Relaxed structures: Li2TaNbO6

One point defect at a time was put into Li2TaNbO6: Li vacancy (site 2 of 2); Li-on-Nb antisite. The perfect cell has 40 atoms. Its lattice was held, and the atoms relaxed.

A neutral Li-on-Nb antisite in Li2TaNbO6 (R3), 40-atom cell, spin-polarized, relaxed in PBE (VASP):
{"group": "R3", "cell": {"a": 10.377, "c": 13.96}, "sites": [["Li", "3a", 0, 0, 0.2258], ["Li", "3a", 0, 0, 0.516], ["Li", "3a", 0, 0, 0.6984], ["Li", "9b", 0.0012, 0.5064, 0.7221], ["Li", "9b", 0.0051, 0.5079, 0.2202], ["Nb", "9b", 0.1639, 0.334, 0.8356], ["O", "9b", 0.0061, 0.3195, 0.2607], ["O", "9b", 0.0175, 0.1802, 0.4303], ["O", "9b", 0.0237, 0.6693, 0.4385], ["O", "9b", 0.0302, 0.8558, 0.9361], ["O", "9b", 0.1445, 0.4709, 0.4345], ["O", "9b", 0.1544, 0.6771, 0.9395], ["O", "9b", 0.1611, 0.0201, 0.1017], ["O", "9b", 0.1616, 0.1535, 0.6083], ["Ta", "3a", 0, 0, 0.0027], ["Ta", "9b", 0.1647, 0.827, 0.3334]]}
